Relaxed structures: TaMo2C

In TaMo2C, every Mo atom was replaced by Ti, V or Nb. Each began in the structure of TaMo2C, and the atoms and the lattice relaxed within its symmetry.

TaMo2C (P63/mmc), relaxed in HSE06:
{"group": "P6_3/mmc", "cell": {"a": 3.003, "c": 14.215}, "sites": [["C", "2a", 0, 0, 0], ["Mo", "4f", "1/3", "2/3", 0.082], ["Ta", "2d", "1/3", "2/3", 0.75]]}

TaV2C (P63/mmc), unstable to distortion according to a learned potential, relaxed in PBEsol:
{"group": "P6_3/mmc", "cell": {"a": 2.856, "c": 14.147}, "sites": [["C", "2a", 0, 0, 0], ["Ta", "2d", "1/3", "2/3", 0.75], ["V", "4f", "1/3", "2/3", 0.0799]]}

TaV2C (P63/mmc), unstable to distortion according to a learned potential, relaxed in HSE06:
{"group": "P6_3/mmc", "cell": {"a": 2.856, "c": 14.204}, "sites": [["C", "2a", 0, 0, 0], ["Ta", "2d", "1/3", "2/3", 0.75], ["V", "4f", "1/3", "2/3", 0.0797]]}

TaNb2C (P63/mmc), unstable to distortion according to a learned potential, relaxed in PBEsol:
{"group": "P6_3/mmc", "cell": {"a": 3.045, "c": 14.899}, "sites": [["C", "2a", 0, 0, 0], ["Nb", "4f", "1/3", "2/3", 0.0847], ["Ta", "2d", "1/3", "2/3", 0.75]]}

TaNb2C (P63/mmc), unstable to distortion according to a learned potential, relaxed in HSE06:
{"group": "P6_3/mmc", "cell": {"a": 3.059, "c": 14.958}, "sites": [["C", "2a", 0, 0, 0], ["Nb", "4f", "1/3", "2/3", 0.0844], ["Ta", "2d", "1/3", "2/3", 0.75]]}

TaTi2C (P63/mmc), held on the lattice of TaMo2C, relaxed in r2SCAN:
{"group": "P6_3/mmc", "cell": {"a": 3.017, "c": 14.261}, "sites": [["C", "2a", 0, 0, 0], ["Ta", "2d", "1/3", "2/3", 0.75], ["Ti", "4f", "1/3", "2/3", 0.083]]}

TaTi2C (P63/mmc), held on the lattice of TaMo2C, relaxed in PBEsol:
{"group": "P6_3/mmc", "cell": {"a": 2.996, "c": 14.196}, "sites": [["C", "2a", 0, 0, 0], ["Ta", "2d", "1/3", "2/3", 0.75], ["Ti", "4f", "1/3", "2/3", 0.083]]}

TaTi2C (P63/mmc), held on the lattice of TaMo2C, relaxed in HSE06:
{"group": "P6_3/mmc", "cell": {"a": 3.003, "c": 14.213}, "sites": [["C", "2a", 0, 0, 0], ["Ta", "2d", "1/3", "2/3", 0.75], ["Ti", "4f", "1/3", "2/3", 0.0826]]}
